Relaxed structures: GaS

One point defect at a time was put into a sheet of GaS: Ga vacancy; S vacancy; Ga-on-S antisite. The perfect cell has 36 atoms. Its lattice was held, and the atoms relaxed.

A neutral Ga vacancy in a sheet of GaS, 36-atom cell, spin-polarized, relaxed in PBEsol (GPAW):
35
Lattice="10.7531 0 0 -5.3766 9.3125 0 0 0 17.596" pbc="T T F"
S 0.059 2.143 6.444
S 3.668 2.118 6.378
S -1.689 5.233 6.368
S -3.491 8.292 6.444
S 7.225 2.048 6.5
S 5.386 5.232 6.5
S 1.95 5.367 6.507
S 0.247 8.317 6.507
Ga 3.667 0.008 7.41
Ga 1.84 3.171 7.41
Ga -1.703 3.161 7.469
Ga -3.49 6.256 7.469
Ga 5.415 3.126 7.554
Ga 0.059 6.242 7.565
S 4.167 8.614 7.572
Ga 7.258 0.095 7.792
Ga 3.712 6.238 7.792
Ga 4.998 9.094 9.759
Ga 3.527 0 9.853
Ga 1.764 3.054 9.853
Ga 8.839 3.132 9.909
Ga 7.132 6.088 9.909
Ga 5.325 3.074 10.009
Ga -0.066 6.17 10.018
Ga 3.489 6.066 10.205
Ga 1.621 9.301 10.205
S -0.105 1.884 10.731
S -3.798 8.279 10.731
S 3.498 2.019 11.048
S -1.85 5.14 11.127
S 7.122 2.109 11.174
S 1.643 5.019 11.163
S 5.388 5.112 11.174
S -0.208 8.226 11.163
S 3.431 8.189 11.223

A neutral S vacancy in a sheet of GaS, 36-atom cell, relaxed in PBEsol (GPAW):
35
Lattice="10.7531 0 0 -5.3766 9.3125 0 0 0 17.596" pbc="T T F"
S 5.377 5.174 6.432
S 0 8.278 6.424
S 3.492 2.084 6.512
S 7.261 2.084 6.512
S -1.758 5.086 6.512
S 1.758 5.086 6.512
S -3.643 8.351 6.512
S 3.643 8.351 6.512
Ga 5.377 3.109 7.543
Ga 3.589 6.206 7.543
Ga 7.164 6.206 7.543
Ga 0 0.285 7.597
Ga -1.546 2.962 7.597
Ga 1.546 2.962 7.597
Ga 0 6.218 7.554
Ga -1.783 9.307 7.554
Ga 1.783 9.307 7.554
Ga 5.377 3.107 9.988
Ga 0 6.232 9.998
Ga 3.587 6.207 9.988
Ga 7.166 6.207 9.988
Ga -1.771 9.301 9.998
Ga 1.771 9.301 9.998
Ga 0 0.07 10.065
Ga -1.731 3.069 10.065
Ga 1.731 3.069 10.065
S 3.587 2.066 11.091
S 7.166 2.066 11.091
S -1.791 5.177 11.091
S 1.791 5.177 11.091
S 5.377 5.174 11.095
S -3.58 8.277 11.091
S 0 8.278 11.143
S 3.58 8.277 11.091
S 0 2.069 11.291

A neutral Ga-on-S antisite in a sheet of GaS, 36-atom cell, spin-polarized, relaxed in PBEsol (GPAW):
36
Lattice="10.7531 0 0 -5.3766 9.3125 0 0 0 17.596" pbc="T T F"
S 3.645 2.056 6.351
S 7.108 2.056 6.351
S -1.811 5.233 6.351
S 1.811 5.233 6.351
S -3.543 8.232 6.351
S 3.543 8.232 6.351
S 5.377 5.174 6.56
S 0 8.278 6.563
Ga 3.523 0.036 7.541
Ga 7.23 0.036 7.541
Ga 2.071 3.265 7.533
Ga 8.683 3.265 7.533
Ga 0 6.137 7.541
Ga 5.377 8.991 7.533
Ga 5.377 3.054 7.574
Ga -3.541 6.234 7.574
Ga 3.541 6.234 7.574
Ga 0 2.069 7.773
Ga 3.535 0.029 10
Ga 7.218 0.029 10
Ga 5.377 3.046 10.033
Ga 2.076 3.268 9.985
Ga 8.678 3.268 9.985
Ga -3.534 6.238 10.033
Ga 0 6.151 10
Ga 3.534 6.238 10.033
Ga 5.377 8.985 9.985
S 0 2.069 10.345
S 5.377 5.174 11.045
S 0 8.278 10.998
S 3.619 2.034 11.223
S 7.134 2.034 11.223
S -1.779 5.222 11.223
S 1.779 5.222 11.223
S -3.536 8.265 11.223
S 3.536 8.265 11.223
